Relaxed structures: Cd6ZnSe3Te4

One point defect at a time was put into Cd6ZnSe3Te4: Cd vacancy (site 3 of 6); Se-on-Te antisite (site 2 of 4); Te interstitial. The perfect cell has 28 atoms. Its lattice was held, and the atoms relaxed.

Cd6ZnSe3Te4 (P1), relaxed in r2SCAN:
28
Lattice="7.4074 2.2331 0.0061 0 8.9325 0 -1.3358 -4.4662 13.289" pbc="T T T"
Cd 7.253 2.233 0.225
Cd 7.253 6.699 0.225
Se 4.611 2.233 0.587
Se 4.611 6.699 0.587
Cd 3.913 4.466 1.897
Cd 3.913 8.932 1.897
Se 1.297 0 2.453
Se 1.297 4.466 2.453
Cd 0.621 2.233 3.773
Cd 0.621 6.699 3.773
Se 5.381 4.466 4.135
Se 5.381 8.933 4.135
Cd 4.808 2.233 5.498
Cd 4.808 6.699 5.498
Te 2.065 2.234 6.215
Te 2.065 6.7 6.215
Zn 1.463 0.001 7.558
Zn 1.463 4.467 7.558
Te 6.262 2.233 7.926
Te 6.262 6.699 7.926
Cd 5.483 0 9.448
Cd 5.483 4.466 9.448
Te 2.702 0 9.898
Te 2.702 4.466 9.898
Cd 2.066 -2.233 11.501
Cd 2.066 2.233 11.501
Te -0.718 -2.233 11.987
Te -0.718 2.233 11.987

Cd6ZnSe3Te4 (P1), relaxed in PBEsol:
28
Lattice="7.336 2.2126 0.0051 0 8.8505 0 -1.3246 -4.4252 13.1686" pbc="T T T"
Cd 7.188 2.212 0.215
Cd 7.188 6.637 0.215
Se 4.571 2.212 0.58
Se 4.571 6.637 0.58
Cd 3.877 4.425 1.878
Cd 3.877 8.85 1.878
Se 1.284 0 2.429
Se 1.284 4.425 2.429
Cd 0.612 2.213 3.738
Cd 0.612 6.638 3.738
Se 5.326 4.426 4.101
Se 5.326 8.851 4.101
Cd 4.756 2.213 5.452
Cd 4.756 6.638 5.452
Te 2.039 2.214 6.158
Te 2.039 6.639 6.158
Zn 1.448 0.001 7.49
Zn 1.448 4.426 7.49
Te 6.196 2.213 7.857
Te 6.196 6.638 7.857
Cd 5.428 0 9.362
Cd 5.428 4.425 9.362
Te 2.676 0 9.811
Te 2.676 4.425 9.811
Cd 2.049 -2.213 11.397
Cd 2.049 2.212 11.397
Te -0.708 -2.213 11.874
Te -0.708 2.212 11.874

A neutral Cd vacancy (site 3 of 6) in Cd6ZnSe3Te4 (P1), 28-atom cell, relaxed in r2SCAN:
27
Lattice="7.4074 2.2331 0.0061 0 8.9325 0 -1.3358 -4.4662 13.289" pbc="T T T"
Cd 7.295 2.221 0.38
Cd 7.275 6.713 0.387
Se 4.626 2.217 0.603
Se 4.611 6.706 0.606
Cd 3.842 4.45 1.932
Cd 3.833 8.941 2.013
Se 1.26 -0.119 2.585
Se 1.286 4.545 2.565
Cd 0.658 2.222 3.623
Se 5.389 4.47 4.144
Se 5.472 8.926 4.091
Cd 4.808 2.169 5.396
Cd 4.745 6.768 5.404
Te 1.972 6.709 6.05
Te 2.051 2.231 6.194
Zn 1.496 -0.058 7.485
Zn 1.496 4.532 7.466
Te 6.267 2.237 7.897
Te 6.257 6.708 7.88
Cd 5.502 4.478 9.445
Cd 5.517 0.002 9.462
Te 2.711 -0.001 9.87
Te 2.696 4.479 9.861
Cd 2.082 -2.227 11.54
Cd 2.079 2.238 11.534
Te -0.713 -2.232 12.023
Te -0.719 2.23 11.996

A neutral Cd vacancy (site 3 of 6) in Cd6ZnSe3Te4 (P1), 28-atom cell, relaxed in PBEsol:
27
Lattice="7.336 2.2126 0.0051 0 8.8505 0 -1.3246 -4.4252 13.1686" pbc="T T T"
Cd 7.236 2.201 0.385
Cd 7.214 6.646 0.382
Se 4.584 2.195 0.607
Se 4.569 6.646 0.604
Cd 3.801 4.409 1.921
Cd 3.8 8.859 2.011
Se 1.245 -0.148 2.593
Se 1.264 4.532 2.567
Cd 0.656 2.202 3.576
Se 5.339 4.431 4.113
Se 5.461 8.84 4.053
Cd 4.756 2.142 5.347
Cd 4.678 6.713 5.364
Te 1.915 6.65 5.929
Te 2.025 2.211 6.13
Zn 1.484 -0.07 7.404
Zn 1.48 4.505 7.382
Te 6.201 2.217 7.823
Te 6.189 6.647 7.804
Cd 5.463 0.002 9.379
Cd 5.447 4.438 9.363
Te 2.682 -0.003 9.776
Te 2.667 4.442 9.764
Cd 2.066 -2.207 11.437
Cd 2.061 2.219 11.423
Te -0.703 -2.215 11.918
Te -0.711 2.21 11.892

A neutral Se-on-Te antisite (site 2 of 4) in Cd6ZnSe3Te4 (P1), 28-atom cell, relaxed in r2SCAN:
28
Lattice="7.4074 2.2331 0.0061 0 8.9325 0 -1.3358 -4.4662 13.289" pbc="T T T"
Cd 7.274 2.222 0.214
Cd 7.267 6.71 0.162
Se 4.628 2.229 0.617
Se 4.625 6.703 0.579
Cd 3.924 4.48 1.918
Cd 3.934 8.918 1.935
Se 1.288 4.472 2.421
Se 1.301 -0.005 2.457
Cd 0.611 2.239 3.762
Cd 0.619 6.693 3.782
Se 5.374 4.49 4.179
Se 5.376 8.91 4.203
Cd 4.78 2.244 5.519
Cd 4.841 6.689 5.635
Te 2.018 2.255 6.23
Te 2.05 6.68 6.244
Zn 1.449 -0.001 7.556
Zn 1.312 4.469 7.587
Te 6.25 2.232 7.94
Se 6.265 6.699 7.931
Cd 5.525 -0.097 9.372
Cd 5.492 4.561 9.358
Te 2.739 -0.021 9.882
Te 2.698 4.486 9.864
Cd 2.083 -2.237 11.522
Cd 2.106 2.235 11.473
Te -0.713 -2.251 11.946
Te -0.703 2.252 11.916

A neutral Se-on-Te antisite (site 2 of 4) in Cd6ZnSe3Te4 (P1), 28-atom cell, relaxed in PBEsol:
28
Lattice="7.336 2.2126 0.0051 0 8.8505 0 -1.3246 -4.4252 13.1686" pbc="T T T"
Cd 7.209 2.201 0.206
Cd 7.202 6.649 0.153
Se 4.588 2.208 0.609
Se 4.585 6.642 0.571
Cd 3.888 4.438 1.898
Cd 3.899 8.836 1.915
Se 1.289 -0.005 2.433
Se 1.276 4.431 2.397
Cd 0.605 2.218 3.727
Cd 0.612 6.632 3.747
Se 5.32 4.449 4.143
Se 5.321 8.829 4.168
Cd 4.731 2.224 5.472
Cd 4.788 6.628 5.585
Te 1.997 2.235 6.173
Te 2.026 6.618 6.187
Zn 1.435 0 7.488
Zn 1.297 4.428 7.519
Te 6.184 2.212 7.87
Se 6.194 6.637 7.861
Cd 5.467 -0.095 9.289
Cd 5.435 4.518 9.274
Te 2.711 -0.021 9.796
Te 2.671 4.446 9.778
Cd 2.063 -2.217 11.418
Cd 2.087 2.215 11.369
Te -0.705 -2.231 11.834
Te -0.693 2.231 11.804

A neutral Te interstitial in Cd6ZnSe3Te4 (P1), 28-atom cell, relaxed in r2SCAN:
29
Lattice="7.4074 2.2331 0.0061 0 8.9325 0 -1.3358 -4.4662 13.289" pbc="T T T"
Cd 7.111 2.272 0.059
Cd 6.922 6.689 0.485
Se 4.537 2.299 0.757
Se 4.36 6.604 0.917
Cd 3.77 8.987 1.943
Cd 3.761 4.372 2.207
Se 1.157 0.08 2.274
Se 1.138 4.412 2.558
Cd 0.52 6.807 3.553
Cd 0.497 2.134 3.795
Se 5.349 8.95 4.091
Se 5.32 4.421 4.32
Cd 4.914 6.761 5.54
Cd 4.779 2.151 5.565
Te 2.106 6.864 5.855
Te 2.034 2.111 6.149
Zn 1.633 4.557 7.051
Zn 1.463 -0.122 7.528
Te 6.517 6.67 7.847
Te 6.302 2.019 7.921
Te 3.34 5.156 8.928
Cd 5.449 -0.204 9.437
Cd 5.95 4.31 9.418
Te 2.645 -0.129 9.937
Te 1.556 4.32 10.777
Cd 2.002 1.809 11.825
Cd 1.77 -2.031 11.864
Te -1.044 -2.051 12.051
Te -0.913 2.083 12.141

A neutral Te interstitial in Cd6ZnSe3Te4 (P1), 28-atom cell, relaxed in PBEsol:
29
Lattice="7.336 2.2126 0.0051 0 8.8505 0 -1.3246 -4.4252 13.1686" pbc="T T T"
Cd 7.061 2.276 0.029
Cd 6.888 6.664 0.49
Se 4.518 2.27 0.753
Se 4.341 6.566 0.886
Cd 3.73 8.906 1.935
Se 1.139 0.088 2.246
Cd 3.741 4.349 2.157
Se 1.146 4.378 2.552
Cd 0.498 6.756 3.519
Cd 0.486 2.118 3.769
Se 5.283 8.849 4.069
Se 5.258 4.384 4.277
Cd 4.722 2.131 5.505
Cd 4.844 6.686 5.523
Te 2.061 6.801 5.807
Te 2.006 2.078 6.106
Zn 1.611 4.504 6.99
Zn 1.446 -0.126 7.489
Te 6.223 1.98 7.844
Te 6.44 6.554 7.8
Te 3.299 5.189 8.839
Cd 5.404 -0.229 9.34
Cd 5.822 4.213 9.366
Te 2.636 -0.168 9.861
Te 1.459 4.279 10.626
Cd 2.058 1.823 11.669
Cd 1.757 -2.047 11.777
Te -1.029 -1.995 11.927
Te -0.842 2.085 12.029
